Relaxed structures: Hf5CN4

Biaxial strain was applied to Hf5CN4 in the (0001) plane. Positive strain is tensile. Indices refer to the conventional cell of the ordered crystal (R-3m). On the cubic axes of the simpler crystal in which C and N aren't told apart, (0001) is of the type {111}. The atoms and the rest of the lattice relaxed, so that the only stress is the imposed one.

Hf5CN4 (R-3m), -0.8% biaxial strain in the (0001) plane, relaxed in PBE (VASP):
{"group": "R-3m", "cell": {"a": 3.199, "c": 39.708}, "sites": [["C", "3a", 0, 0, 0], ["Hf", "3b", 0, 0, 0.5], ["Hf", "6c", 0, 0, 0.1005], ["Hf", "6c", 0, 0, 0.3004], ["N", "6c", 0, 0, 0.1999], ["N", "6c", 0, 0, 0.4013]]}

Hf5CN4 (R-3m), -0.8% biaxial strain in the (0001) plane, relaxed in PBEsol (SIESTA):
{"group": "R-3m", "cell": {"a": 3.176, "c": 39.429}, "sites": [["C", "3a", 0, 0, 0], ["Hf", "3b", 0, 0, 0.5], ["Hf", "6c", 0, 0, 0.1005], ["Hf", "6c", 0, 0, 0.3003], ["N", "6c", 0, 0, 0.1999], ["N", "6c", 0, 0, 0.4012]]}

Hf5CN4 (R-3m), -1.6% biaxial strain in the (0001) plane, relaxed in PBE (VASP):
{"group": "R-3m", "cell": {"a": 3.173, "c": 39.968}, "sites": [["C", "3a", 0, 0, 0], ["Hf", "3b", 0, 0, 0.5], ["Hf", "6c", 0, 0, 0.1005], ["Hf", "6c", 0, 0, 0.3004], ["N", "6c", 0, 0, 0.1999], ["N", "6c", 0, 0, 0.4012]]}

Hf5CN4 (R-3m), -1.6% biaxial strain in the (0001) plane, relaxed in PBEsol (SIESTA):
{"group": "R-3m", "cell": {"a": 3.151, "c": 39.691}, "sites": [["C", "3a", 0, 0, 0], ["Hf", "3b", 0, 0, 0.5], ["Hf", "6c", 0, 0, 0.1005], ["Hf", "6c", 0, 0, 0.3003], ["N", "6c", 0, 0, 0.1999], ["N", "6c", 0, 0, 0.4012]]}

Hf5CN4 (R-3m), -2.4% biaxial strain in the (0001) plane, relaxed in PBE (VASP):
{"group": "R-3m", "cell": {"a": 3.147, "c": 40.224}, "sites": [["C", "3a", 0, 0, 0], ["Hf", "3b", 0, 0, 0.5], ["Hf", "6c", 0, 0, 0.1005], ["Hf", "6c", 0, 0, 0.3004], ["N", "6c", 0, 0, 0.2], ["N", "6c", 0, 0, 0.4011]]}

Hf5CN4 (R-3m), -2.4% biaxial strain in the (0001) plane, other dimensions held, relaxed in PBE (VASP):
{"group": "R-3m", "cell": {"a": 3.147, "c": 39.465}, "sites": [["C", "3a", 0, 0, 0], ["Hf", "3b", 0, 0, 0.5], ["Hf", "6c", 0, 0, 0.1005], ["Hf", "6c", 0, 0, 0.3003], ["N", "6c", 0, 0, 0.1999], ["N", "6c", 0, 0, 0.4011]]}

Hf5CN4 (R-3m), -2.4% biaxial strain in the (0001) plane, other dimensions held, relaxed in PBEsol (SIESTA):
{"group": "R-3m", "cell": {"a": 3.125, "c": 39.177}, "sites": [["C", "3a", 0, 0, 0], ["Hf", "3b", 0, 0, 0.5], ["Hf", "6c", 0, 0, 0.1005], ["Hf", "6c", 0, 0, 0.3002], ["N", "6c", 0, 0, 0.1999], ["N", "6c", 0, 0, 0.4011]]}
